Relaxed structures: Ga4Te3S

One point defect at a time was put into Ga4Te3S: S vacancy; S-on-Te antisite (site 2 of 3). The perfect cell has 32 atoms. Its lattice was held, and the atoms relaxed.

Ga4Te3S (P3m1), relaxed in PBE+D3(BJ) (GPAW):
{"group": "P3m1", "cell": {"a": 3.975, "c": 16.259}, "sites": [["Ga", "1a", 0, 0, 0.6799], ["Ga", "1a", 0, 0, 0.8297], ["Ga", "1c", "2/3", "1/3", 0.1634], ["Ga", "1c", "2/3", "1/3", 0.3143], ["S", "1a", 0, 0, 0.1085], ["Te", "1a", 0, 0, 0.3954], ["Te", "1c", "2/3", "1/3", 0.598], ["Te", "1c", "2/3", "1/3", 0.9108]]}

A neutral S vacancy in Ga4Te3S (P3m1), 32-atom cell, relaxed in PBE+D3(BJ) (GPAW):
{"group": "P3m1", "cell": {"a": 7.95, "c": 16.259}, "sites": [["Ga", "1a", 0, 0, 0.6899], ["Ga", "1a", 0, 0, 0.8409], ["Ga", "1c", "2/3", "1/3", 0.169], ["Ga", "1c", "2/3", "1/3", 0.319], ["Ga", "3d", 0.0005, 0.5003, 0.688], ["Ga", "3d", 0.1672, 0.3345, 0.3167], ["Ga", "3d", 0.1675, 0.3351, 0.1664], ["Ga", "3d", 0.5006, 0.0012, 0.8411], ["S", "3d", 0.168, 0.336, 0.8954], ["Te", "1a", 0, 0, 0.087], ["Te", "1a", 0, 0, 0.398], ["Te", "1c", "2/3", "1/3", 0.606], ["Te", "3d", 0.0015, 0.5007, 0.3997], ["Te", "3d", 0.1654, 0.3307, 0.6068], ["Te", "3d", 0.5015, 0.0029, 0.0851]]}

A neutral S-on-Te antisite (site 2 of 3) in Ga4Te3S (P3m1), 32-atom cell, relaxed in PBE+D3(BJ) (GPAW):
{"group": "P3m1", "cell": {"a": 7.95, "c": 16.259}, "sites": [["Ga", "1a", 0, 0, 0.6843], ["Ga", "1a", 0, 0, 0.835], ["Ga", "1c", "2/3", "1/3", 0.17], ["Ga", "1c", "2/3", "1/3", 0.32], ["Ga", "3d", 0.1671, 0.3342, 0.171], ["Ga", "3d", 0.1675, 0.3349, 0.3211], ["Ga", "3d", 0.5014, 0.0027, 0.8346], ["Ga", "3d", 0.5069, 0.0137, 0.6831], ["S", "1c", "2/3", "1/3", 0.6233], ["S", "1c", "2/3", "1/3", 0.8922], ["S", "3d", 0.1671, 0.3343, 0.8889], ["Te", "1a", 0, 0, 0.0903], ["Te", "1a", 0, 0, 0.4015], ["Te", "3d", 0.0005, 0.5002, 0.0893], ["Te", "3d", 0.1664, 0.3328, 0.6034], ["Te", "3d", 0.5009, 0.0018, 0.403]]}
